Relaxed structures: Ga6P2AsSb3

One point defect at a time was put into Ga6P2AsSb3: Sb-on-P antisite (site 1 of 2); Ga vacancy (next to 3 As and 1 Sb). The perfect cell has 36 atoms. Its lattice was held, and the atoms relaxed.

Ga6P2AsSb3 (P3m1), relaxed in r2SCAN (VASP):
{"group": "P3m1", "cell": {"a": 4.128, "c": 20.239}, "sites": [["As", "1a", 0, 0, 0.3704], ["Ga", "1a", 0, 0, 0.0013], ["Ga", "1a", 0, 0, 0.4911], ["Ga", "1b", "1/3", "2/3", 0.332], ["Ga", "1b", "1/3", "2/3", 0.8512], ["Ga", "1c", "2/3", "1/3", 0.1519], ["Ga", "1c", "2/3", "1/3", 0.6706], ["P", "1a", 0, 0, 0.8843], ["P", "1c", "2/3", "1/3", 0.0357], ["Sb", "1b", "1/3", "2/3", 0.2013], ["Sb", "1b", "1/3", "2/3", 0.7196], ["Sb", "1c", "2/3", "1/3", 0.5406]]}

Ga6P2AsSb3 (P3m1), relaxed in PBEsol (VASP):
{"group": "P3m1", "cell": {"a": 4.115, "c": 20.177}, "sites": [["As", "1a", 0, 0, 0.3699], ["Ga", "1a", 0, 0, 0.0018], ["Ga", "1a", 0, 0, 0.4907], ["Ga", "1b", "1/3", "2/3", 0.3317], ["Ga", "1b", "1/3", "2/3", 0.8524], ["Ga", "1c", "2/3", "1/3", 0.1509], ["Ga", "1c", "2/3", "1/3", 0.6709], ["P", "1a", 0, 0, 0.8843], ["P", "1c", "2/3", "1/3", 0.0349], ["Sb", "1b", "1/3", "2/3", 0.201], ["Sb", "1b", "1/3", "2/3", 0.7205], ["Sb", "1c", "2/3", "1/3", 0.541]]}

A neutral Sb-on-P antisite (site 1 of 2) in Ga6P2AsSb3 (P3m1), 36-atom cell, relaxed in r2SCAN (VASP):
{"group": "P31m", "cell": {"a": 7.149, "c": 20.239}, "sites": [["As", "1a", 0, 0, 0.3697], ["As", "2b", "1/3", "2/3", 0.3704], ["Ga", "1a", 0, 0, 0.0104], ["Ga", "1a", 0, 0, 0.4893], ["Ga", "2b", "1/3", "2/3", 0.0034], ["Ga", "2b", "1/3", "2/3", 0.4908], ["Ga", "3c", 0, 0.3311, 0.6684], ["Ga", "3c", 0, 0.3361, 0.1542], ["Ga", "3c", 0, 0.6402, 0.8473], ["Ga", "3c", 0, 0.6665, 0.3326], ["P", "2b", "1/3", "2/3", 0.885], ["P", "3c", 0, 0.3355, 0.0385], ["Sb", "1a", 0, 0, 0.8826], ["Sb", "3c", 0, 0.3316, 0.539], ["Sb", "3c", 0, 0.6626, 0.7168], ["Sb", "3c", 0, 0.6684, 0.2026]]}

A neutral Sb-on-P antisite (site 1 of 2) in Ga6P2AsSb3 (P3m1), 36-atom cell, relaxed in PBEsol (VASP):
{"group": "P31m", "cell": {"a": 7.128, "c": 20.177}, "sites": [["As", "1a", 0, 0, 0.3691], ["As", "2b", "1/3", "2/3", 0.37], ["Ga", "1a", 0, 0, 0.0103], ["Ga", "1a", 0, 0, 0.4888], ["Ga", "2b", "1/3", "2/3", 0.0036], ["Ga", "2b", "1/3", "2/3", 0.4905], ["Ga", "3c", 0, 0.3304, 0.6687], ["Ga", "3c", 0, 0.3366, 0.1531], ["Ga", "3c", 0, 0.6395, 0.8485], ["Ga", "3c", 0, 0.6664, 0.3327], ["P", "2b", "1/3", "2/3", 0.8851], ["P", "3c", 0, 0.3355, 0.0374], ["Sb", "1a", 0, 0, 0.8821], ["Sb", "3c", 0, 0.3314, 0.5395], ["Sb", "3c", 0, 0.6621, 0.7178], ["Sb", "3c", 0, 0.6688, 0.2026]]}

A neutral Ga vacancy (next to 3 As and 1 Sb) in Ga6P2AsSb3 (P3m1), 36-atom cell, spin-polarized, relaxed in r2SCAN (VASP):
{"group": "P31m", "cell": {"a": 7.149, "c": 20.239}, "sites": [["As", "3c", 0, 0.3207, 0.3653], ["Ga", "1a", 0, 0, 0.8507], ["Ga", "2b", "1/3", "2/3", 0.3366], ["Ga", "2b", "1/3", "2/3", 0.8506], ["Ga", "3c", 0, 0.3332, 0.0034], ["Ga", "3c", 0, 0.3347, 0.484], ["Ga", "3c", 0, 0.6665, 0.668], ["Ga", "3c", 0, 0.6821, 0.1551], ["P", "3c", 0, 0.3339, 0.8852], ["P", "3c", 0, 0.6683, 0.0378], ["Sb", "1a", 0, 0, 0.2206], ["Sb", "1a", 0, 0, 0.7185], ["Sb", "2b", "1/3", "2/3", 0.2032], ["Sb", "2b", "1/3", "2/3", 0.7185], ["Sb", "3c", 0, 0.6689, 0.538]]}

A neutral Ga vacancy (next to 3 As and 1 Sb) in Ga6P2AsSb3 (P3m1), 36-atom cell, spin-polarized, relaxed in PBEsol (VASP):
{"group": "P31m", "cell": {"a": 7.128, "c": 20.177}, "sites": [["As", "3c", 0, 0.3128, 0.3625], ["Ga", "1a", 0, 0, 0.852], ["Ga", "2b", "1/3", "2/3", 0.337], ["Ga", "2b", "1/3", "2/3", 0.8518], ["Ga", "3c", 0, 0.3333, 0.0039], ["Ga", "3c", 0, 0.3342, 0.4821], ["Ga", "3c", 0, 0.6662, 0.6673], ["Ga", "3c", 0, 0.6863, 0.1561], ["P", "3c", 0, 0.3341, 0.8852], ["P", "3c", 0, 0.6691, 0.0387], ["Sb", "1a", 0, 0, 0.2267], ["Sb", "1a", 0, 0, 0.7189], ["Sb", "2b", "1/3", "2/3", 0.2034], ["Sb", "2b", "1/3", "2/3", 0.7189], ["Sb", "3c", 0, 0.6685, 0.5369]]}
